Crystal record: Ru6Al5Ge (Cmmm)

Ru6Al5Ge was built from Co6Al5Ge (Cmmm) by replacing Co by Ru.

PBEsol: plane-wave DFT (GPAW), gave the structure
MACE-MPA-0: machine-learned potential, relaxed for itself

Computing times, on virtual CPUs of a shared Intel Xeon server
Method | k-points | One run
PBEsol (GPAW) | 9×9×6 | 4 min on 8 CPUs
r2SCAN (VASP) | 9×9×6 | not given
v2-sregTM (VASP) | 9×9×6 | not given
MACE-MPA-0 | n/a | under 1 s on 1 CPU
One run is the wall time to compute the 12-atom cell from scratch, at fixed geometry with those k-points, plus any analysis of its bands, orbitals and charges, which differs between methods.

The density of states is a broadened average over interpolated bands, and can be 20% or more from the value at the Fermi level itself.

Property | Method and value
Formation energy (eV/atom) | PBEsol gives −0.592, MACE-MPA-0 gives −0.626
Volume per atom (Å³) | PBEsol gives 13.23, MACE-MPA-0 gives 13.66
Bulk modulus (GPa) | MACE-MPA-0 gives 202
Density of states within 0.4 eV of E_F (states/eV per atom) | PBEsol gives 0.68

It has no band gap in PBEsol, and the states at the Fermi level are mainly Ru d.

At 0 K, MACE-MPA-0 finds no imaginary vibration at the zone centre.

data_Ru6Al5Ge
_symmetry_space_group_name_H-M 'Cmmm'
_symmetry_Int_Tables_number 65
_cell_length_a 4.216
_cell_length_b 12.647
_cell_length_c 5.958
_cell_angle_alpha 90
_cell_angle_beta 90
_cell_angle_gamma 90
loop_
_atom_site_label
_atom_site_fract_x
_atom_site_fract_y
_atom_site_fract_z
Al1 0 0.5 0
Al2 0 0.1666 0
Al3 0 0.1712 0.5
Ru1 0 0 0.2562
Ru2 0 0.3356 0.2505
Ge1 0 0.5 0.5